Relaxed structures: MoS2

In MoS2, one Mo atom in 8 was replaced by Li or Pt. All runs used one cell of 24 atoms, in which the atoms and the lattice relaxed.

Li substituting for Mo in MoS2 (P63/mmc), 1 in 8, spin-polarized, relaxed in r2SCAN+rVV10 (our DFT code):
{"group": "P-6m2", "cell": {"a": 6.407, "c": 12.284}, "sites": [["Li", "1a", 0, 0, 0], ["Mo", "1f", "2/3", "1/3", 0.5], ["Mo", "3j", 0.0095, 0.5048, 0], ["Mo", "3k", 0.1667, 0.3334, 0.5], ["S", "2g", 0, 0, 0.3742], ["S", "2i", "2/3", "1/3", 0.1237], ["S", "6n", 0, 0.5, 0.3742], ["S", "6n", 0.1714, 0.3428, 0.1266]]}

Li substituting for Mo in MoS2 (P63/mmc), 1 in 8, spin-polarized, relaxed in rVV10 (our DFT code) (doubtful):
{"group": "P-6m2", "cell": {"a": 6.485, "c": 12.306}, "sites": [["Li", "1a", 0, 0, 0], ["Mo", "1f", "2/3", "1/3", 0.5], ["Mo", "3j", 0.0092, 0.5046, 0], ["Mo", "3k", 0.1667, 0.3334, 0.5], ["S", "2g", 0, 0, 0.3727], ["S", "2i", "2/3", "1/3", 0.125], ["S", "6n", 0.1713, 0.3426, 0.128], ["S", "6n", 0.5, 0, 0.3727]]}

Li substituting for Mo in MoS2 (P63/mmc), 1 in 8, spin-polarized, relaxed in LDA (SIESTA) (doubtful):
{"group": "P-6m2", "cell": {"a": 6.299, "c": 11.811}, "sites": [["Li", "1a", 0, 0, 0], ["Mo", "1f", "2/3", "1/3", 0.5], ["Mo", "3j", 0.007, 0.5035, 0], ["Mo", "3k", 0.1667, 0.3334, 0.5], ["S", "2g", 0, 0, 0.3684], ["S", "2i", "2/3", "1/3", 0.1297], ["S", "6n", 0.0001, 0.5, 0.3683], ["S", "6n", 0.1707, 0.3414, 0.1325]]}

Pt substituting for Mo in MoS2 (P63/mmc), 1 in 8, relaxed in r2SCAN+rVV10 (our DFT code):
24
Lattice="6.507 0.0339 0.0435 -3.2242 5.4538 -0.0362 0.0964 -0.0357 12.4088" pbc="T T T"
S 4.619 0.826 1.434
S 0.046 3.727 1.523
S 3.386 3.731 1.635
S 1.537 1.04 1.747
Pt -0.454 1.868 2.872
Mo 1.733 4.615 3.104
Mo 3.284 1.852 3.182
Mo -1.487 4.624 3.184
S 0.185 3.454 4.51
S 4.877 0.913 4.695
S 3.369 3.729 4.696
S 1.91 0.818 4.88
S -1.527 4.509 7.749
S 0.079 1.782 7.771
S 3.337 1.804 7.792
S 1.719 4.528 7.77
Mo 1.696 0.893 9.324
Mo 0.083 3.619 9.31
Mo 3.34 3.639 9.328
Mo 4.947 0.91 9.351
S -1.549 4.522 10.841
S 0.061 1.79 10.861
S 3.309 1.813 10.879
S 1.705 4.53 10.858

Pt substituting for Mo in MoS2 (P63/mmc), 1 in 8, relaxed in rVV10 (our DFT code):
24
Lattice="6.6013 0.0336 0.0404 -3.2716 5.5337 -0.0298 0.092 -0.0253 12.3869" pbc="T T T"
S 4.693 0.834 1.405
S 0.057 3.786 1.496
S 3.439 3.779 1.613
S 1.577 1.047 1.714
Pt -0.446 1.892 2.871
Mo 1.768 4.685 3.104
Mo 3.34 1.869 3.179
Mo -1.502 4.688 3.183
S 0.197 3.515 4.532
S 4.951 0.919 4.72
S 3.426 3.776 4.713
S 1.941 0.826 4.889
S 0.065 1.823 7.736
S -1.565 4.589 7.718
S 1.728 4.608 7.736
S 3.369 1.845 7.755
Mo 1.706 0.919 9.308
Mo 5.004 0.937 9.331
Mo 0.068 3.685 9.297
Mo 3.374 3.706 9.312
S 0.047 1.828 10.866
S 3.343 1.852 10.879
S -1.586 4.601 10.852
S 1.716 4.609 10.862

Pt substituting for Mo in MoS2 (P63/mmc), 1 in 8, relaxed in LDA (SIESTA):
24
Lattice="6.4042 0.0402 0.0329 -3.1675 5.3738 -0.0256 0.0778 -0.0243 11.9347" pbc="T T T"
S 4.538 0.811 1.298
S 0.057 3.672 1.409
S 3.338 3.681 1.503
S 1.532 1.025 1.59
Pt -0.421 1.803 2.774
Mo 1.713 4.556 2.994
Mo 3.239 1.834 3.054
Mo -1.469 4.555 3.062
S 0.181 3.413 4.416
S 4.776 0.902 4.604
S 3.321 3.679 4.581
S 1.866 0.829 4.748
S 0.058 1.77 7.409
S 3.266 1.798 7.423
S -1.515 4.459 7.388
S 1.677 4.478 7.407
Mo 1.654 0.895 8.966
Mo 4.852 0.915 8.988
Mo 0.068 3.581 8.958
Mo 3.278 3.607 8.97
S 0.045 1.774 10.516
S 3.242 1.805 10.526
S -1.533 4.47 10.503
S 1.669 4.477 10.509
